Computed properties of CaYAgTe3 (Cmcm)

CaYAgTe3 was built from BaYAgTe3 (Cmcm) by replacing Ba by Ca.

r2SCAN: meta-GGA DFT (our DFT code), gave the structure
HSE06: hybrid DFT (our DFT code), at the r2SCAN geometry
PBEsol: plane-wave DFT (our DFT code), relaxed for itself

Computing times, on virtual CPUs of a shared AMD EPYC server
Method | k-points | One run
r2SCAN (our DFT code) | 6×6×2 | 86 s on 1 CPU
PBEsol (our DFT code) | 6×6×2 | 51 s on 1 CPU
r2SCAN+SOC (our DFT code) | 6×6×2 | 51 s on 4 CPUs
TASK (GPAW) | 6×6×2 | not given
HSE12s+SOC (our DFT code) | 4×4×1 | 2.2 min on 6 CPUs
HSE06 (our DFT code) | 4×4×1 | 44 s on 2 CPUs
One run is the wall time to compute the 12-atom cell from scratch, at fixed geometry with those k-points, plus any analysis of its bands, orbitals and charges, which differs between methods.

Spin-orbit coupling is left out of the properties listed below, though the crystal holds Te.

data_CaYAgTe3
_symmetry_space_group_name_H-M 'Cmcm'
_symmetry_Int_Tables_number 63
_cell_length_a 4.329
_cell_length_b 14.496
_cell_length_c 11.433
_cell_angle_alpha 90
_cell_angle_beta 90
_cell_angle_gamma 90
loop_
_atom_site_label
_atom_site_fract_x
_atom_site_fract_y
_atom_site_fract_z
Y1 0 0 0
Ag1 0 0.5235 0.25
Te1 0 0.0991 0.75
Te2 0 0.6444 0.0624
Ca1 0 0.2342 0.25

Ca has 6 Te at 3.24 to 3.31 Å.

Band gap (eV): r2SCAN gives 1.04, HSE06 gives 1.37, PBEsol gives 0.61
Formation energy (eV/atom): r2SCAN gives −1.345, PBEsol gives −1.155
Volume per atom (Å³): r2SCAN gives 29.89, PBEsol gives 28.25
Harmonic-mean electron mass (m_e): r2SCAN gives 0.724, PBEsol gives 0.582
Harmonic-mean hole mass (m_e): r2SCAN gives 0.41, PBEsol gives 0.37
Highest TO phonon at Γ (cm⁻¹): r2SCAN gives 179, PBEsol gives 178

In r2SCAN the gap is indirect; the valence edge is mainly Te p; the conduction edge is mainly Y d.

At 0 K, r2SCAN finds no imaginary vibration at the zone centre, though PBEsol finds almost no stiffness against one strain.